Relaxed structures: Co3Ge2

In Co3Ge2, one Ge atom in 12 (8-fold site) was replaced by Si, As or Sn. All runs used one cell of 30 atoms, in which the atoms and the lattice relaxed.

Si substituting for Ge (8-fold site) in Co3Ge2 (P-6m2), 1 in 12, spin-polarized, relaxed in PBE:
{"group": "P-62m", "cell": {"a": 6.798, "c": 9.7}, "sites": [["Co", "2e", 0, 0, 0.2436], ["Co", "4h", "1/3", "2/3", 0.2489], ["Co", "6i", 0, 0.6689, 0.3788], ["Co", "6i", 0, 0.6714, 0.1196], ["Ge", "1b", 0, 0, 0.5], ["Ge", "2c", "1/3", "2/3", 0], ["Ge", "2d", "1/3", "2/3", 0.5], ["Ge", "6i", 0, 0.3338, 0.2497], ["Si", "1a", 0, 0, 0]]}

As substituting for Ge (8-fold site) in Co3Ge2 (P-6m2), 1 in 12, spin-polarized, relaxed in PBE:
{"group": "P-62m", "cell": {"a": 6.807, "c": 9.738}, "sites": [["As", "1a", 0, 0, 0], ["Co", "2e", 0, 0, 0.2507], ["Co", "4h", "1/3", "2/3", 0.2469], ["Co", "6i", 0, 0.6658, 0.3791], ["Co", "6i", 0, 0.6711, 0.1207], ["Ge", "1b", 0, 0, 0.5], ["Ge", "2c", "1/3", "2/3", 0], ["Ge", "2d", "1/3", "2/3", 0.5], ["Ge", "6i", 0, 0.3348, 0.2553]]}

Sn substituting for Ge (8-fold site) in Co3Ge2 (P-6m2), 1 in 12, spin-polarized, relaxed in PBE:
{"group": "P-62m", "cell": {"a": 6.829, "c": 9.823}, "sites": [["Co", "2e", 0, 0, 0.2599], ["Co", "4h", "1/3", "2/3", 0.254], ["Co", "6i", 0, 0.6546, 0.1232], ["Co", "6i", 0, 0.6636, 0.38], ["Ge", "1b", 0, 0, 0.5], ["Ge", "2c", "1/3", "2/3", 0], ["Ge", "2d", "1/3", "2/3", 0.5], ["Ge", "6i", 0, 0.3313, 0.2495], ["Sn", "1a", 0, 0, 0]]}
